Crystal record: CoGeO3 (Pmma)

This crystal was derived from CuGeO3 (Pmma) by replacing Cu by Co.

Method
Our DFT code relaxed the cell in r2SCAN+rVV10, with our DFT code's soft PAW datasets, plane waves to 500 eV, Gaussian smearing of 0.1 eV. That geometry also served for the hybrid HSE06 (our DFT code) and LDA (VASP). A copy was also relaxed with rVV10 (our DFT code).

Computing times, on virtual CPUs of a shared AMD EPYC server
Method | k-points | One run
r2SCAN+rVV10 (our DFT code) | 4×11×7 | 1.9 min on 1 CPU
r2SCAN+rVV10 (VASP) | 4×11×7 | not given
rVV10 (our DFT code) | 4×11×7 | 72 s on 1 CPU
LDA (VASP) | 4×11×7 | not given
r2SCAN (our DFT code) | 4×11×7 | 89 s on 1 CPU
HSE06 (our DFT code) | 4×10×7 | 1.8 min on 8 CPUs
PBEsol+DMFT (w2dynamics) | 12×8×4 | not given
One run is the wall time to compute the 10-atom cell from scratch, at fixed geometry with those k-points, plus any analysis of its bands, orbitals and charges, which differs between methods. DMFT's k-points and times are for primitive cells, which can have fewer atoms, and one run covers its bands and all the iterations of its loop.

A machine-learned potential finds that this structure, once disturbed, distorts and gains at least 10 meV per atom. The density of states is a broadened average over interpolated bands, and can be 20% or more from the value at the Fermi level itself. Bulk CoGeO3 was computed with parallel spins. At its relaxed geometry under rVV10, the lower of two antiparallel starts ends within 15 meV per magnetic atom, so the true order is left open.

Structure
The crystal is orthorhombic, Pmma (No. 51), with a = 7.986 Å, b = 2.986 Å, c = 4.713 Å. Its sites are O 2e (1/4, 0, 0.688), 4j (0.077, 1/2, 0.246); Co 2a (0, 0, 0); Ge 2f (1/4, 1/2, 0.468).

Stability
At 0 K, rVV10 finds a vibration that is very soft or unstable.

Properties
Property | r2SCAN+rVV10 | HSE06 | rVV10 | LDA
Band gap (eV) | 0.47 | 2.16 | 0.00 | 0.00
Formation energy (eV/atom) | −1.509 | n/a | −1.301 | n/a
Spin moment per atom (μB) | 0.60 | 0.60 | 0.60 | 0.55
Volume per atom (Å³) | 11.24 | n/a | 11.75 | n/a
Bulk modulus (GPa) | n/a | n/a | 73 | n/a
Density of states at E_F (states/eV per atom) | n/a | n/a | 0.18 | 0.95

In r2SCAN+rVV10 the valence edge is mainly Co d and O p; the conduction edge is mainly Ge s, O s and Co d. Dynamical mean-field theory (PBEsol+DMFT in w2dynamics; U = 8.1 eV and J = 0.88 eV on Co d; a static U of 8 eV on O p) describes the paramagnet at 600 K. Such results depend on U and J, and a gap is typically 0.6 eV off. The paramagnet is an insulator, whose gap is set by a wide band with few states. It has a gap of about 2.4 eV and unscreened d moments of up to 2.9 μB.

Experiment
A sample of this composition has been made, with a cell that fits C2/c (Zhao et al., 2021).